TiVH (Amm2)

TiVH was built from TiCrH (Cm; itself made from V2H by substitution) by replacing Cr by V.

The geometry is from PBEsol (GPAW, 550 eV cutoff) under symmetry constraints. Values from the machine-learned potential MACE-MPA-0 follow a separate relaxation.

Computing times, on virtual CPUs of a shared server
Method | k-points | One run
PBEsol (GPAW) | 15×15×10 | 1.8 min on 2 CPUs
TPSS (Quantum ESPRESSO) | 15×15×10 | not given
MACE-MPA-0 | n/a | under 1 s on 1 CPU
One run is the wall time to compute the 3-atom cell from scratch, at fixed geometry with those k-points, plus any analysis of its bands, orbitals and charges, which differs between methods.

The density of states is a broadened average over interpolated bands, and can be 20% or more from the value at the Fermi level itself. The Fermi velocity is from interpolated bands, which at times puts it 10 to 20% too low.

The crystal is orthorhombic (Amm2). Its primitive cell in POSCAR format:
TiVH
1.0
2.3217 -1.6802 0.1604
2.3217 1.6802 0.1604
-0.2781 0 4.0266
H Ti V
1 1 1
Direct
0.0934 0.0934 0.1667
0.199 0.199 0.6667
0.7075 0.7075 0.1667

At 0 K, local-orbital PBE in the program CP2K finds no imaginary vibration at the zone centre.

Property | PBEsol | MACE-MPA-0
Formation energy (eV/atom) | −0.177 | −0.161
Volume per atom (Å³) | 10.52 | 10.88
Bulk modulus (GPa) | n/a | 135
Density of states at E_F (states/eV per atom) | 1.00 | n/a
Highest phonon at Γ (cm⁻¹) | n/a | 1560
Mean Fermi velocity (10⁵ m/s) | 3.2 | n/a

It has no band gap in PBEsol, and the states at the Fermi level are mainly V d and Ti d.